RbAg3Br4 (Pm-3m)

RbAg3Br4 was modelled from RbBr (Fm-3m) by replacing 75% of the Rb by Ag in an ordered pattern.

Quantum ESPRESSO relaxed the cell in PBEsol, with GBRV 1.5 ultrasoft PBEsol pseudopotentials, cutoffs of 50 Ry for the orbitals and 400 Ry for the density, and Gaussian smearing of 0.02 eV. That geometry also served for the hybrid HSE06@PBE (GPAW). A copy was also relaxed with the machine-learned potential PET-OMAD-S.

Computing times, on virtual CPUs of a shared server
Method | k-points | One run
PBEsol (Quantum ESPRESSO) | 4×4×4 | not given
r2SCAN (GPAW) | 4×4×4 | 80 s on 2 CPUs
HSE06@PBE (GPAW) | 2×2×2 | 39 s on 2 CPUs
PET-OMAD-S | n/a | under 1 s on 1 CPU
One run is the wall time to compute the 8-atom cell from scratch, at fixed geometry with those k-points, plus any analysis of its bands, orbitals and charges, which differs between methods.

A machine-learned potential finds that this structure, once disturbed, distorts and gains at least 128 meV per atom. The formation energy's elemental references include the Br2 molecule.

{"space_group": "Pm-3m (No. 221)", "abc_angstrom": [5.964, 5.964, 5.964], "angles": [90, 90, 90], "sites": [["Br", "3c", 0, 0.5, 0.5], ["Br", "1a", 0, 0, 0], ["Ag", "3d", 0, 0, 0.5], ["Rb", "1b", 0.5, 0.5, 0.5]]}

Rb has 6 Br at 2.98 Å; Ag has 6 Br at 2.98 Å.

Method | Band gap (eV) | Formation energy (eV/atom) | Volume per atom (Å³) | Bulk modulus (GPa)
PBEsol | 0.67 | −0.608 | 26.52 | 35
HSE06@PBE | 2.07 | n/a | n/a | n/a
PET-OMAD-S | n/a | −0.588 | 26.70 | 34

In PBEsol the gap is indirect; the valence edge is mainly Br p and Ag d; the conduction edge is mainly Ag s. PBE in the program VASP disagrees on the volume per atom, giving 29.11 Å³.

At 0 K, PBEsol finds it unstable, with imaginary vibration at the zone centre (down to 33i cm⁻¹).